LaMoN3 (Pmc21)

LaMoN3 was modelled from YMoN3 (Pmc21) by replacing Y by La.

We optimised the atoms and lattice with plane-wave HSE06 in our DFT code, keeping the symmetry. For comparison we relaxed it with r2SCAN (our DFT code) and r2SCAN+SOC (our DFT code).

Computing times, on virtual CPUs of a shared AMD EPYC server
Method | k-points | One run
HSE06 (our DFT code) | 8×5×5 | 83 s on 4 CPUs
r2SCAN (our DFT code) | 8×5×5 | 76 s on 1 CPU
r2SCAN+SOC (our DFT code) | 8×5×5 | 78 s on 2 CPUs
r2SCAN-L (VASP) | 8×5×5 | not given
r2SCANh (our DFT code) | 5×3×3 | 78 s on 1 CPU
One run is the wall time to compute the 10-atom cell from scratch, at fixed geometry with those k-points, plus any analysis of its bands, orbitals and charges, which differs between methods. Semilocal runs correct the energies, forces and stresses of r2SCANh (our DFT code) for a coarse k-mesh, and a single run's time leaves them out.

The crystal is orthorhombic (Pmc21). Its primitive cell in JSON:
{"lattice_angstrom": [[3.7445, 0.0, 0.0], [0.0, 5.9289, 0.0], [0.0, 0.0, 6.1728]], "species": ["N", "N", "N", "N", "N", "N", "La", "La", "Mo", "Mo"], "fractional": [[0.0, 0.2423, 0.3774], [0.0, 0.7577, 0.8774], [0.5, 0.0778, 0.6802], [0.5, 0.9222, 0.1802], [0.5, 0.4464, 0.1071], [0.5, 0.5536, 0.6071], [0.0, 0.1829, 0.9852], [0.0, 0.8171, 0.4852], [0.5, 0.2928, 0.4704], [0.5, 0.7072, 0.9704]]}

Property | HSE06 | r2SCAN | r2SCAN+SOC
Band gap (eV) | 2.15 | 0.98 | 1.26
Formation energy (eV/atom) | −0.899 | −1.089 | −1.088
Volume per atom (Å³) | 13.70 | 13.39 | 13.70
Harmonic-mean electron mass (m_e) | n/a | 0.604 | 0.867

In HSE06 the gap is indirect. Local-orbital LDA in the program CP2K disagrees on the harmonic-mean electron mass, giving 1.263 m_e. PBEsol in our DFT code disagrees on the band gap, giving 0.29 eV.

At 0 K, HSE06 finds no imaginary vibration at the zone centre, though PBEsol in our DFT code finds it unstable, with imaginary vibration at the zone centre (down to 149i cm⁻¹).